Relaxed structures: TiWGe

Films of TiWGe with (10-10) faces were cut to different thicknesses. Each has the bulk's composition, and bare surfaces. Indices refer to the conventional cell of the ordered crystal (P-62m). The in-plane lattice was held at the bulk's, and all atoms relaxed.

The (10-10) surface of TiWGe (P-62m), 6.1 Å film, relaxed in PBEsol (Quantum ESPRESSO):
9
Lattice="6.9993 0 0 0 3.2664 0 0 0 17.6967" pbc="T T F"
Ge 0.062 0 6.696
Ti 4.861 1.633 6.728
W 2.511 0 7.267
W 5.374 0 8.848
Ti 0.791 1.633 8.848
Ge 3.464 1.633 8.848
W 2.511 0 10.43
Ge 0.062 0 11.001
Ti 4.861 1.633 10.969

The (10-10) surface of TiWGe (P-62m), 12.1 Å film, relaxed in PBEsol (Quantum ESPRESSO):
18
Lattice="6.9993 0 0 0 3.2664 0 0 0 23.7638" pbc="T T F"
Ti 4.824 1.633 6.698
Ge 0.115 0 6.802
W 2.581 0 7.196
W 5.36 0 8.787
Ge 3.467 1.633 8.865
Ti 0.789 1.633 8.979
W 2.543 0 10.45
Ge 6.96 0 10.895
Ti 4.858 1.633 11.2
Ti 1.358 1.633 12.564
Ge 3.46 0 12.869
W 6.043 0 13.314
Ti 4.288 1.633 14.785
Ge 6.967 1.633 14.899
W 1.861 0 14.977
W 6.08 0 16.568
Ge 3.614 0 16.961
Ti 1.325 1.633 17.066

The (10-10) surface of TiWGe (P-62m), 18.2 Å film, relaxed in PBEsol (Quantum ESPRESSO):
27
Lattice="6.9993 0 0 0 3.2664 0 0 0 29.8308" pbc="T T F"
Ti 4.842 1.633 6.693
Ge 0.143 0 6.804
W 2.608 0 7.192
W 5.387 0 8.78
Ge 3.493 1.633 8.862
Ti 0.817 1.633 8.987
W 2.562 0 10.447
Ge 6.97 0 10.893
Ti 4.863 1.633 11.195
Ti 1.315 1.633 12.565
Ge 3.459 0 12.891
W 6.025 0 13.298
W 1.822 0 14.915
Ti 4.245 1.633 14.915
Ge 6.954 1.633 14.915
W 6.025 0 16.533
Ge 3.459 0 16.94
Ti 1.315 1.633 17.265
Ti 4.863 1.633 18.636
Ge 6.97 0 18.937
W 2.562 0 19.384
Ti 0.817 1.633 20.844
Ge 3.493 1.633 20.969
W 5.387 0 21.051
W 2.608 0 22.639
Ge 0.143 0 23.026
Ti 4.842 1.633 23.138
